Relaxed structures: Zr2Si2TeSe

In Zr2Si2TeSe, a fraction x of the Se atoms was replaced by S. Every composition used one cell of 12 atoms with 2 of these sites, and the atoms and the lattice relaxed.

Zr2Si2TeSe (P4mm), relaxed in r2SCAN (VASP):
{"group": "P4mm", "cell": {"a": 3.627, "c": 9.627}, "sites": [["Se", "1a", 0, 0, 0.8986], ["Si", "2c", 0, 0.5, 0.2331], ["Te", "1b", 0.5, 0.5, 0.6011], ["Zr", "1a", 0, 0, 0.4542], ["Zr", "1b", 0.5, 0.5, 0.0085]]}

Zr2Si2TeSe (P4mm), relaxed in PBEsol (VASP):
{"group": "P4mm", "cell": {"a": 3.625, "c": 8.918}, "sites": [["Se", "1b", 0.5, 0.5, 0.8811], ["Si", "2c", 0, 0.5, 0.2331], ["Te", "1a", 0, 0, 0.619], ["Zr", "1a", 0, 0, 0.9925], ["Zr", "1b", 0.5, 0.5, 0.4698]]}

Zr2Si2TeSe (P4mm), relaxed in r2SCAN+rVV10 (VASP):
{"group": "P4mm", "cell": {"a": 3.632, "c": 9.316}, "sites": [["Se", "1b", 0.5, 0.5, 0.891], ["Si", "2c", 0, 0.5, 0.2329], ["Te", "1a", 0, 0, 0.6101], ["Zr", "1a", 0, 0, 0.0009], ["Zr", "1b", 0.5, 0.5, 0.4607]]}

Zr2Si2TeSe (P4mm), relaxed in OFR2 (VASP):
{"group": "P4mm", "cell": {"a": 3.627, "c": 9.14}, "sites": [["Se", "1a", 0, 0, 0.8873], ["Si", "2c", 0, 0.5, 0.233], ["Te", "1b", 0.5, 0.5, 0.6137], ["Zr", "1a", 0, 0, 0.4642], ["Zr", "1b", 0.5, 0.5, 0.9975]]}

Zr4Si4Te2SeS (I4mm), relaxed in r2SCAN+rVV10 (VASP):
{"group": "I4mm", "cell": {"a": 5.108, "c": 18.425}, "sites": [["S", "2a", 0, 0, 0.4511], ["Se", "2a", 0, 0, 0.9429], ["Si", "8c", 0.25, 0.25, 0.6157], ["Te", "4b", 0, 0.5, 0.3073], ["Zr", "2a", 0, 0, 0.2311], ["Zr", "2a", 0, 0, 0.7307], ["Zr", "4b", 0, 0.5, 0.4978]]}

Zr4Si4Te2SeS (I4mm), relaxed in OFR2 (VASP):
{"group": "I4mm", "cell": {"a": 5.098, "c": 18.163}, "sites": [["S", "2a", 0, 0, 0.4497], ["Se", "2a", 0, 0, 0.9415], ["Si", "8c", 0.2499, 0.2499, 0.6157], ["Te", "4b", 0, 0.5, 0.3086], ["Zr", "2a", 0, 0, 0.2324], ["Zr", "2a", 0, 0, 0.732], ["Zr", "4b", 0, 0.5, 0.4966]]}

Zr2Si2TeS (P4mm), relaxed in r2SCAN (VASP):
{"group": "P4mm", "cell": {"a": 3.593, "c": 9.249}, "sites": [["S", "1a", 0, 0, 0.9004], ["Si", "2c", 0, 0.5, 0.2297], ["Te", "1b", 0.5, 0.5, 0.6153], ["Zr", "1a", 0, 0, 0.46], ["Zr", "1b", 0.5, 0.5, 0.9934]]}

Zr2Si2TeS (P4mm), relaxed in PBEsol (VASP):
{"group": "P4mm", "cell": {"a": 3.568, "c": 8.935}, "sites": [["S", "1b", 0.5, 0.5, 0.8927], ["Si", "2c", 0, 0.5, 0.2297], ["Te", "1a", 0, 0, 0.6233], ["Zr", "1a", 0, 0, 0.9864], ["Zr", "1b", 0.5, 0.5, 0.4669]]}

Zr2Si2TeS (P4mm), relaxed in OFR2 (VASP):
{"group": "P4mm", "cell": {"a": 3.582, "c": 9.028}, "sites": [["S", "1a", 0, 0, 0.895], ["Si", "2c", 0, 0.5, 0.2298], ["Te", "1b", 0.5, 0.5, 0.6206], ["Zr", "1a", 0, 0, 0.4645], ["Zr", "1b", 0.5, 0.5, 0.9889]]}
